Rb6H4ClF (C2/m)

Rb6H4ClF was built from K3H2F (P-3m1) by replacing 50% of the F by Cl in an ordered pattern, then replacing K by Rb.

Method
Our DFT code relaxed the cell in HSE06, with our DFT code's soft PAW datasets, plane waves to 420 eV, Gaussian smearing of 0.02 eV. That geometry also served for G0W0@r2SCAN (VASP). A copy was also relaxed with r2SCAN (our DFT code).

Computing times, on virtual CPUs of a shared AMD EPYC server
Method | k-points | One run
HSE06 (our DFT code) | 6×4×6 | 89 s on 6 CPUs
r2SCAN (our DFT code) | 6×4×6 | 92 s on 1 CPU
r2SCAN+D3(BJ) (our DFT code) | 6×4×6 | 46 s on 1 CPU
DSH (our DFT code) | 3×2×3 | 96 s on 1 CPU
G0W0@r2SCAN (VASP) | 4×2×4 | not given
evGW0@r2SCAN (VASP) | 2×2×2 | not given
One run is the wall time to compute the 12-atom cell from scratch, at fixed geometry with those k-points, plus any analysis of its bands, orbitals and charges, which differs between methods. One run of DSH (our DFT code) leaves out the run for its permittivity.

The G0W0@r2SCAN gap is rough, as its basis and k-mesh aren't fully converged.

Structure
data_Rb6H4ClF
_symmetry_space_group_name_H-M 'C2/m'
_symmetry_Int_Tables_number 12
_cell_length_a 22.305
_cell_length_b 4.299
_cell_length_c 7.51
_cell_angle_alpha 90
_cell_angle_beta 109.56
_cell_angle_gamma 90
loop_
_atom_site_label
_atom_site_fract_x
_atom_site_fract_y
_atom_site_fract_z
H1 0.8301 0 0.1681
H2 0.3338 0 0.6609
Cl1 0 0 0
F1 0 0.5 0.5
Rb1 0.2464 0 0.2533
Rb2 0.082 0 0.4364
Rb3 0.4104 0 0.1017

Properties
Property | Method and value
Band gap (eV) | HSE06 gives 4.20, G0W0@r2SCAN gives 5.74, r2SCAN gives 3.62
Formation energy (eV/atom) | HSE06 gives −0.904, r2SCAN gives −1.004
Volume per atom (Å³) | HSE06 gives 28.27, r2SCAN gives 27.80
Harmonic-mean electron mass (m_e) | HSE06 gives 0.513, r2SCAN gives 0.530

In HSE06 the gap is indirect. The self-consistent evGW0@r2SCAN in the program VASP gives a band gap of 6.13 eV.

Stability
At 0 K, PBEsol in our DFT code finds no imaginary vibration at the zone centre.